Relaxed structures: YPdTl

One point defect at a time was put into YPdTl: Pd vacancy (next to 3 Tl and 6 Y); Y-on-Pd antisite (next to 3 Tl and 6 Y); Pd-on-Tl antisite. The perfect cell has 27 atoms. Its lattice was held, and the atoms relaxed.

YPdTl (P31m), relaxed in r2SCAN:
{"group": "P31m", "cell": {"a": 7.792, "c": 3.791}, "sites": [["Pd", "1a", 0, 0, 0.0001], ["Pd", "2b", "1/3", "2/3", 0.4998], ["Tl", "3c", 0, 0.7328, 0.5002], ["Y", "3c", 0, 0.403, 0]]}

A neutral Pd vacancy (next to 3 Tl and 6 Y) in YPdTl (P31m), 27-atom cell, relaxed in r2SCAN:
{"group": "R3", "cell": {"a": 13.496, "c": 11.372}, "sites": [["Pd", "3a", 0, 0, 0.505], ["Pd", "3a", 0, 0, 0.8278], ["Pd", "9b", 0.0011, 0.6668, 0], ["Pd", "9b", 0.0015, 0.3312, 0.1667], ["Tl", "9b", 0.0796, 0.8488, 0.1666], ["Tl", "9b", 0.0873, 0.8451, 0.501], ["Tl", "9b", 0.0883, 0.8449, 0.8325], ["Y", "9b", 0.1949, 0.4637, 0.6626], ["Y", "9b", 0.1949, 0.4626, 0.0042], ["Y", "9b", 0.1965, 0.463, 0.3333]]}

A neutral Pd vacancy (next to 3 Tl and 6 Y) in YPdTl (P31m), 27-atom cell, relaxed in PBEsol:
{"group": "R3", "cell": {"a": 13.382, "c": 11.24}, "sites": [["Pd", "3a", 0, 0, 0.173], ["Pd", "3a", 0, 0, 0.4932], ["Pd", "9b", 0.0014, 0.3314, 0.8333], ["Pd", "9b", 0.0016, 0.6671, 0.6667], ["Tl", "9b", 0.0806, 0.8484, 0.8332], ["Tl", "9b", 0.0877, 0.845, 0.1682], ["Tl", "9b", 0.0887, 0.8445, 0.4988], ["Y", "9b", 0.1956, 0.464, 0.6709], ["Y", "9b", 0.1956, 0.4651, 0.3292], ["Y", "9b", 0.1965, 0.4633, 0]]}

A neutral Y-on-Pd antisite (next to 3 Tl and 6 Y) in YPdTl (P31m), 27-atom cell, relaxed in r2SCAN:
{"group": "R3", "cell": {"a": 13.496, "c": 11.372}, "sites": [["Pd", "3a", 0, 0, 0.4865], ["Pd", "3a", 0, 0, 0.8645], ["Pd", "9b", 0.0015, 0.678, 0.6707], ["Pd", "9b", 0.0031, 0.3345, 0.1651], ["Tl", "9b", 0.0836, 0.847, 0.4938], ["Tl", "9b", 0.0857, 0.8384, 0.1693], ["Tl", "9b", 0.0861, 0.8487, 0.8482], ["Y", "3a", 0, 0, 0.1196], ["Y", "9b", 0.1784, 0.4328, 0.659], ["Y", "9b", 0.1893, 0.0621, 0.6689], ["Y", "9b", 0.1953, 0.4621, 0.0015]]}

A neutral Y-on-Pd antisite (next to 3 Tl and 6 Y) in YPdTl (P31m), 27-atom cell, relaxed in PBEsol:
{"group": "R3", "cell": {"a": 13.382, "c": 11.24}, "sites": [["Pd", "3a", 0, 0, 0.1538], ["Pd", "3a", 0, 0, 0.5295], ["Pd", "9b", 0.0017, 0.6775, 0.3373], ["Pd", "9b", 0.003, 0.3349, 0.8318], ["Tl", "9b", 0.0839, 0.8469, 0.1608], ["Tl", "9b", 0.085, 0.5796, 0.5024], ["Tl", "9b", 0.0864, 0.8481, 0.5145], ["Y", "3a", 0, 0, 0.7872], ["Y", "9b", 0.1793, 0.4348, 0.326], ["Y", "9b", 0.1891, 0.0615, 0.336], ["Y", "9b", 0.1955, 0.4627, 0.6678]]}

A neutral Pd-on-Tl antisite in YPdTl (P31m), 27-atom cell, relaxed in r2SCAN:
27
Lattice="3.8959 -6.748 3.7908 3.8959 6.748 3.7908 -7.7919 0 3.7908" pbc="T T T"
Pd 3.891 -6.74 3.786
Y 1.619 -2.804 3.761
Y -3.168 -0.008 3.795
Pd 0.008 -0.015 3.841
Y 1.591 2.739 3.795
Tl -1.053 1.824 5.649
Tl 2.862 -4.956 5.748
Pd -0.002 -4.518 5.685
Pd 3.914 -2.257 5.685
Pd -3.908 -2.227 5.704
Tl -1.05 -1.844 5.679
Tl -5.729 -0.006 5.724
Tl 2.122 -0.013 5.679
Pd -3.917 2.248 5.661
Pd 3.883 2.271 5.704
Pd 0.012 4.517 5.661
Tl 2.87 4.959 5.724
Y -2.443 -4.082 7.545
Pd -0.003 0.005 7.538
Y 4.756 0.075 7.545
Y 1.557 -2.697 7.572
Y -3.051 0.077 7.614
Y 1.458 2.681 7.614
Y -2.295 3.975 7.625
Tl -1.025 -1.78 9.45
Tl 2.054 -0.003 9.45
Pd -1.056 1.829 9.454

A neutral Pd-on-Tl antisite in YPdTl (P31m), 27-atom cell, relaxed in PBEsol:
27
Lattice="3.863 -6.691 3.7466 3.863 6.691 3.7466 -7.7261 0 3.7466" pbc="T T T"
Y 1.606 -2.782 3.721
Y -3.142 -0.013 3.752
Pd 0.009 -0.016 3.797
Y 1.582 2.715 3.752
Pd -0.002 -4.48 5.621
Pd -3.877 -2.209 5.642
Pd 3.881 -2.238 5.621
Tl -1.041 -1.824 5.619
Tl 2.1 -0.01 5.619
Tl -1.045 1.809 5.582
Pd -3.883 2.229 5.59
Pd 3.852 2.253 5.642
Pd 0.011 4.477 5.59
Tl 2.839 -4.918 5.681
Tl -5.682 -0.005 5.654
Tl 2.845 4.918 5.654
Y -2.427 -4.048 7.451
Y 1.544 -2.675 7.48
Pd -0.008 0.014 7.457
Y -3.028 0.082 7.528
Y 4.72 0.078 7.451
Y 1.443 2.663 7.528
Y -2.274 3.939 7.536
Tl -1.017 -1.772 9.337
Tl 2.043 -0.005 9.337
Pd -1.045 1.81 9.345
Pd -0.004 0.008 11.228
